Computed properties of TiZrVSe6 (R3)

This crystal was derived from HfZrSnSe6 (R3; itself made from HfSe2 by substitution) by replacing Hf by Ti, then replacing Sn by V.

r2SCAN+rVV10: meta-GGA DFT (our DFT code), gave the structure
HSE06: hybrid DFT (our DFT code), at the r2SCAN+rVV10 geometry
rVV10: plane-wave DFT (our DFT code), relaxed for itself

Computing times, on virtual CPUs of a shared AMD EPYC server
Method | k-points | One run
r2SCAN+rVV10 (our DFT code) | 6×6×6 | 2 min on 2 CPUs
r2SCAN+rVV10 (VASP) | 6×6×6 | not given
rVV10 (our DFT code) | 6×6×6 | 2.2 min on 1 CPU
r2SCAN (VASP) | 6×6×6 | not given
r2SCAN+SOC (VASP) | 6×6×6 | not given
HSE06 (our DFT code) | 6×6×6 | 1.8 min on 16 CPUs
One run is the wall time to compute the 9-atom cell from scratch, at fixed geometry with those k-points, plus any analysis of its bands, orbitals and charges, which differs between methods.

r2SCAN+rVV10 tends to overstate a metal's moments. HSE06 tends to make a metal's bands too wide and its moments too large, so a GGA is often nearer to measurement. The density of states is a broadened average over interpolated bands, and can be 20% or more from the value at the Fermi level itself. Bulk TiZrVSe6 was computed with parallel spins. At its relaxed geometry under rVV10, the lower of two antiparallel starts ends within 15 meV per magnetic atom, so the true order is left open.

The crystal is trigonal (R3). Its primitive cell in JSON:
{"lattice_angstrom": [[3.1119, 1.7966, 6.0854], [-3.1119, 1.7966, 6.0854], [0.0, -3.5933, 6.0854]], "species": ["Se", "Se", "Se", "Se", "Se", "Se", "Zr", "V", "Ti"], "fractional": [[0.7492, 0.0998, 0.4044], [0.2348, 0.931, 0.5809], [0.4044, 0.7492, 0.0998], [0.931, 0.5809, 0.2348], [0.0998, 0.4044, 0.7492], [0.5809, 0.2348, 0.931], [0.6665, 0.6665, 0.6665], [0.3332, 0.3332, 0.3332], [0.0003, 0.0003, 0.0003]]}

Method | Formation energy (eV/atom) | Spin moment per atom (μB) | Volume per atom (Å³) | Density of states at E_F (states/eV per atom)
r2SCAN+rVV10 | −1.206 | 0.13 | 22.68 | 0.37
HSE06 | n/a | 0.14 | n/a | 0.28
rVV10 | −0.976 | 0.13 | 23.06 | 0.55

It has no band gap in r2SCAN+rVV10, and the states at the Fermi level are mainly Se p and V d. It has none in HSE06 either.